Relaxed structures: GeAs

In GeAs, every Ge atom was replaced by Si or Ga. Each began in the structure of GeAs, and the atoms and the lattice relaxed within its symmetry.

GeAs (I4mm), relaxed in LDA (VASP):
{"group": "I4mm", "cell": {"a": 3.672, "c": 5.838}, "sites": [["As", "2a", 0, 0, 0.4222], ["Ge", "2a", 0, 0, 0.9957]]}

GeAs (I4mm), relaxed in GAM (VASP):
{"group": "I4mm", "cell": {"a": 3.787, "c": 6.273}, "sites": [["As", "2a", 0, 0, 0.4123], ["Ge", "2a", 0, 0, 0.0056]]}

GeAs (I4mm), relaxed in r2SCAN+rVV10 (our DFT code):
{"group": "I4mm", "cell": {"a": 3.684, "c": 5.921}, "sites": [["As", "2a", 0, 0, 0.4187], ["Ge", "2a", 0, 0, 0.9992]]}

GeAs (I4mm), relaxed in HSE06 (our DFT code):
{"group": "I4mm", "cell": {"a": 3.686, "c": 5.943}, "sites": [["As", "2a", 0, 0, 0.4183], ["Ge", "2a", 0, 0, 0.9996]]}

GeAs (I4mm), relaxed in HISS (our DFT code):
{"group": "I4mm", "cell": {"a": 3.666, "c": 5.927}, "sites": [["As", "2a", 0, 0, 0.4172], ["Ge", "2a", 0, 0, 0.0007]]}

SiAs (I4mm), relaxed in r2SCAN (our DFT code):
{"group": "I4mm", "cell": {"a": 3.579, "c": 5.778}, "sites": [["As", "2a", 0, 0, 0.4177], ["Si", "2a", 0, 0, 0.0002]]}

SiAs (I4mm), relaxed in PBEsol (our DFT code):
{"group": "I4mm", "cell": {"a": 3.568, "c": 5.68}, "sites": [["As", "2a", 0, 0, 0.4216], ["Si", "2a", 0, 0, 0.9963]]}

SiAs (I4mm), relaxed in LDA (VASP):
{"group": "I4mm", "cell": {"a": 3.559, "c": 5.663}, "sites": [["As", "2a", 0, 0, 0.4217], ["Si", "2a", 0, 0, 0.9962]]}

SiAs (I4mm), relaxed in GAM (VASP):
{"group": "I4mm", "cell": {"a": 3.551, "c": 5.883}, "sites": [["As", "2a", 0, 0, 0.4142], ["Si", "2a", 0, 0, 0.0037]]}

SiAs (I4mm), relaxed in r2SCAN+rVV10 (our DFT code):
{"group": "I4mm", "cell": {"a": 3.572, "c": 5.746}, "sites": [["As", "2a", 0, 0, 0.4185], ["Si", "2a", 0, 0, 0.9994]]}

SiAs (I4mm), relaxed in HSE06 (our DFT code):
{"group": "I4mm", "cell": {"a": 3.567, "c": 5.73}, "sites": [["As", "2a", 0, 0, 0.4189], ["Si", "2a", 0, 0, 0.999]]}

SiAs (I4mm), relaxed in HISS (our DFT code):
{"group": "I4mm", "cell": {"a": 3.549, "c": 5.726}, "sites": [["As", "2a", 0, 0, 0.4177], ["Si", "2a", 0, 0, 0.0002]]}

GaAs (I4mm), unstable to distortion according to a learned potential, relaxed in r2SCAN (our DFT code):
{"group": "I4mm", "cell": {"a": 3.571, "c": 6.356}, "sites": [["As", "2a", 0, 0, 0.4037], ["Ga", "2a", 0, 0, 0.0142]]}

GaAs (I4mm), unstable to distortion according to a learned potential, relaxed in PBEsol (our DFT code):
{"group": "I4mm", "cell": {"a": 3.557, "c": 6.314}, "sites": [["As", "2a", 0, 0, 0.4049], ["Ga", "2a", 0, 0, 0.013]]}

GaAs (I4mm), unstable to distortion according to a learned potential, relaxed in LDA (VASP):
{"group": "I4mm", "cell": {"a": 3.53, "c": 6.259}, "sites": [["As", "2a", 0, 0, 0.4051], ["Ga", "2a", 0, 0, 0.0128]]}

GaAs (I4mm), unstable to distortion according to a learned potential, relaxed in GAM (VASP):
{"group": "I4mm", "cell": {"a": 3.663, "c": 6.679}, "sites": [["As", "2a", 0, 0, 0.4001], ["Ga", "2a", 0, 0, 0.0178]]}

GaAs (I4mm), unstable to distortion according to a learned potential, relaxed in HSE06 (our DFT code):
{"group": "I4mm", "cell": {"a": 3.577, "c": 6.346}, "sites": [["As", "2a", 0, 0, 0.4039], ["Ga", "2a", 0, 0, 0.014]]}

GaAs (I4mm), unstable to distortion according to a learned potential, relaxed in HISS (our DFT code):
{"group": "I4mm", "cell": {"a": 3.553, "c": 6.33}, "sites": [["As", "2a", 0, 0, 0.4029], ["Ga", "2a", 0, 0, 0.015]]}

SiAs (I4mm), held on the lattice of GeAs, relaxed in r2SCAN (our DFT code):
{"group": "I4mm", "cell": {"a": 3.695, "c": 5.97}, "sites": [["As", "2a", 0, 0, 0.4149], ["Si", "2a", 0, 0, 0.003]]}

SiAs (I4mm), held on the lattice of GeAs, relaxed in PBEsol (our DFT code):
{"group": "I4mm", "cell": {"a": 3.684, "c": 5.867}, "sites": [["As", "2a", 0, 0, 0.4185], ["Si", "2a", 0, 0, 0.9994]]}

SiAs (I4mm), held on the lattice of GeAs, relaxed in LDA (VASP):
{"group": "I4mm", "cell": {"a": 3.672, "c": 5.838}, "sites": [["As", "2a", 0, 0, 0.4188], ["Si", "2a", 0, 0, 0.9991]]}

SiAs (I4mm), held on the lattice of GeAs, relaxed in GAM (VASP):
{"group": "I4mm", "cell": {"a": 3.787, "c": 6.273}, "sites": [["As", "2a", 0, 0, 0.4091], ["Si", "2a", 0, 0, 0.0088]]}

SiAs (I4mm), held on the lattice of GeAs, relaxed in HSE06 (our DFT code):
{"group": "I4mm", "cell": {"a": 3.686, "c": 5.944}, "sites": [["As", "2a", 0, 0, 0.4156], ["Si", "2a", 0, 0, 0.0023]]}

SiAs (I4mm), held on the lattice of GeAs, relaxed in HISS (our DFT code):
{"group": "I4mm", "cell": {"a": 3.666, "c": 5.926}, "sites": [["As", "2a", 0, 0, 0.4148], ["Si", "2a", 0, 0, 0.0031]]}
